Relaxed structures: NbMo3N4

The amount of C in NbMo3N4 was varied, by putting it in place of one N atom (site 4 of 8) in cells of 48 and 16 atoms. In each cell the atoms and the lattice relaxed.

NbMo3N4 (P3m1), relaxed in HISS:
{"group": "P3m1", "cell": {"a": 2.835, "c": 22.724}, "sites": [["Mo", "1a", 0, 0, 0.2518], ["Mo", "1a", 0, 0, 0.3764], ["Mo", "1a", 0, 0, 0.5005], ["Mo", "1a", 0, 0, 0.6242], ["Mo", "1a", 0, 0, 0.748], ["Mo", "1a", 0, 0, 0.872], ["N", "1b", "1/3", "2/3", 0.0649], ["N", "1b", "1/3", "2/3", 0.19], ["N", "1b", "1/3", "2/3", 0.5655], ["N", "1b", "1/3", "2/3", 0.683], ["N", "1c", "2/3", "1/3", 0.3184], ["N", "1c", "2/3", "1/3", 0.4352], ["N", "1c", "2/3", "1/3", 0.8134], ["N", "1c", "2/3", "1/3", 0.9301], ["Nb", "1a", 0, 0, 0.127], ["Nb", "1a", 0, 0, 0.9994]]}

C substituting for N (site 4 of 8) in NbMo3N4 (P3m1), 4.17% C, relaxed in r2SCAN:
{"group": "P31m", "cell": {"a": 4.977, "c": 22.877}, "sites": [["C", "1a", 0, 0, 0.9364], ["Mo", "3c", 0, 0.333, 0.7479], ["Mo", "3c", 0, 0.3332, 0.1283], ["Mo", "3c", 0, 0.3332, 0.6232], ["Mo", "3c", 0, 0.3333, 0.4995], ["Mo", "3c", 0, 0.3334, 0.3757], ["Mo", "3c", 0, 0.3334, 0.252], ["N", "1a", 0, 0, 0.3163], ["N", "1a", 0, 0, 0.4351], ["N", "1a", 0, 0, 0.8093], ["N", "2b", "1/3", "2/3", 0.3163], ["N", "2b", "1/3", "2/3", 0.4351], ["N", "2b", "1/3", "2/3", 0.8087], ["N", "2b", "1/3", "2/3", 0.9357], ["N", "3c", 0, 0.6665, 0.6817], ["N", "3c", 0, 0.6667, 0.1882], ["N", "3c", 0, 0.6667, 0.5633], ["N", "3c", 0, 0.6684, 0.0699], ["Nb", "3c", 0, 0.3336, 0.0007], ["Nb", "3c", 0, 0.3341, 0.8733]]}

C substituting for N (site 4 of 8) in NbMo3N4 (P3m1), 4.17% C, relaxed in PBEsol:
{"group": "P31m", "cell": {"a": 4.95, "c": 22.707}, "sites": [["C", "1a", 0, 0, 0.0636], ["Mo", "3c", 0, 0.6666, 0.6243], ["Mo", "3c", 0, 0.6666, 0.748], ["Mo", "3c", 0, 0.6667, 0.5005], ["Mo", "3c", 0, 0.6667, 0.3768], ["Mo", "3c", 0, 0.6668, 0.8717], ["Mo", "3c", 0, 0.6668, 0.2523], ["N", "1a", 0, 0, 0.1908], ["N", "1a", 0, 0, 0.5646], ["N", "1a", 0, 0, 0.684], ["N", "2b", "1/3", "2/3", 0.064], ["N", "2b", "1/3", "2/3", 0.1914], ["N", "2b", "1/3", "2/3", 0.5646], ["N", "2b", "1/3", "2/3", 0.684], ["N", "3c", 0, 0.3316, 0.9304], ["N", "3c", 0, 0.3333, 0.4371], ["N", "3c", 0, 0.3333, 0.8114], ["N", "3c", 0, 0.3335, 0.3179], ["Nb", "3c", 0, 0.6657, 0.1268], ["Nb", "3c", 0, 0.6662, 0.9991]]}

C substituting for N (site 4 of 8) in NbMo3N4 (P3m1), 4.17% C, relaxed in HSE06:
{"group": "P31m", "cell": {"a": 4.941, "c": 22.719}, "sites": [["C", "1a", 0, 0, 0.0637], ["Mo", "3c", 0, 0.6665, 0.7479], ["Mo", "3c", 0, 0.6666, 0.6243], ["Mo", "3c", 0, 0.6667, 0.5006], ["Mo", "3c", 0, 0.6668, 0.8717], ["Mo", "3c", 0, 0.6668, 0.3768], ["Mo", "3c", 0, 0.667, 0.2522], ["N", "1a", 0, 0, 0.1907], ["N", "1a", 0, 0, 0.565], ["N", "1a", 0, 0, 0.6835], ["N", "2b", "1/3", "2/3", 0.0643], ["N", "2b", "1/3", "2/3", 0.1913], ["N", "2b", "1/3", "2/3", 0.565], ["N", "2b", "1/3", "2/3", 0.6835], ["N", "3c", 0, 0.3317, 0.9299], ["N", "3c", 0, 0.3333, 0.8122], ["N", "3c", 0, 0.3334, 0.4362], ["N", "3c", 0, 0.3335, 0.3184], ["Nb", "3c", 0, 0.6657, 0.1268], ["Nb", "3c", 0, 0.6662, 0.9994]]}

C substituting for N (site 4 of 8) in NbMo3N4 (P3m1), 4.17% C, relaxed in HISS:
{"group": "P31m", "cell": {"a": 4.921, "c": 22.69}, "sites": [["C", "1a", 0, 0, 0.9363], ["Mo", "3c", 0, 0.3328, 0.7481], ["Mo", "3c", 0, 0.3332, 0.1282], ["Mo", "3c", 0, 0.3333, 0.4994], ["Mo", "3c", 0, 0.3333, 0.6233], ["Mo", "3c", 0, 0.3333, 0.3757], ["Mo", "3c", 0, 0.3336, 0.2522], ["N", "1a", 0, 0, 0.3168], ["N", "1a", 0, 0, 0.4346], ["N", "1a", 0, 0, 0.8095], ["N", "2b", "1/3", "2/3", 0.3169], ["N", "2b", "1/3", "2/3", 0.4346], ["N", "2b", "1/3", "2/3", 0.809], ["N", "2b", "1/3", "2/3", 0.9356], ["N", "3c", 0, 0.6666, 0.6812], ["N", "3c", 0, 0.6666, 0.1869], ["N", "3c", 0, 0.6667, 0.5646], ["N", "3c", 0, 0.6682, 0.0702], ["Nb", "3c", 0, 0.3338, 0.0004], ["Nb", "3c", 0, 0.3341, 0.8732]]}

C substituting for N (site 4 of 8) in NbMo3N4 (P3m1), 12.5% C, relaxed in r2SCAN:
16
Lattice="2.8811 0 0 -1.4405 2.4951 0 0 0 22.908" pbc="T T T"
C 0 1.663 1.449
Nb 0 0 2.902
N 0 1.663 4.424
Mo 0 0 5.79
N 1.441 0.832 7.302
Mo 0 0 8.634
N 1.441 0.832 10.002
Mo 0 0 11.465
N 0 1.663 12.941
Mo 0 0 14.298
N 0 1.663 15.658
Mo 0 0 17.129
N 1.441 0.832 18.591
Mo 0 0 19.957
N 1.441 0.832 21.28
Nb 0 0 22.896

C substituting for N (site 4 of 8) in NbMo3N4 (P3m1), 12.5% C, relaxed in PBEsol:
16
Lattice="2.8643 0 0 -1.4322 2.4806 0 0 0 22.7457" pbc="T T T"
C 0 1.654 1.439
Nb 0 0 2.887
N 0 1.654 4.39
Mo 0 0 5.754
N 1.432 0.827 7.243
Mo 0 0 8.575
N 1.432 0.827 9.943
Mo 0 0 11.384
N 0 1.654 12.842
Mo 0 0 14.198
N 0 1.654 15.553
Mo 0 0 17.009
N 1.432 0.827 18.447
Mo 0 0 19.814
N 1.432 0.827 21.135
Nb 0 0 22.726

C substituting for N (site 4 of 8) in NbMo3N4 (P3m1), 12.5% C, relaxed in HSE06:
16
Lattice="2.8596 0 0 -1.4298 2.4765 0 0 0 22.7579" pbc="T T T"
C 0 1.651 1.44
Nb 0 0 2.889
N 0 1.651 4.397
Mo 0 0 5.755
N 1.43 0.825 7.26
Mo 0 0 8.578
N 1.43 0.825 9.924
Mo 0 0 11.392
N 0 1.651 12.859
Mo 0 0 14.203
N 0 1.651 15.549
Mo 0 0 17.013
N 1.43 0.825 18.479
Mo 0 0 19.824
N 1.43 0.825 21.132
Nb 0 0 22.748

C substituting for N (site 4 of 8) in NbMo3N4 (P3m1), 12.5% C, relaxed in HISS:
16
Lattice="2.8492 0 0 -1.4246 2.4674 0 0 0 22.7095" pbc="T T T"
C 0 1.645 1.436
Nb 0 0 2.881
N 0 1.645 4.382
Mo 0 0 5.738
N 1.425 0.822 7.249
Mo 0 0 8.556
N 1.425 0.822 9.885
Mo 0 0 11.369
N 0 1.645 12.839
Mo 0 0 14.173
N 0 1.645 15.508
Mo 0 0 16.976
N 1.425 0.822 18.459
Mo 0 0 19.787
N 1.425 0.822 21.086
Nb 0 0 22.706
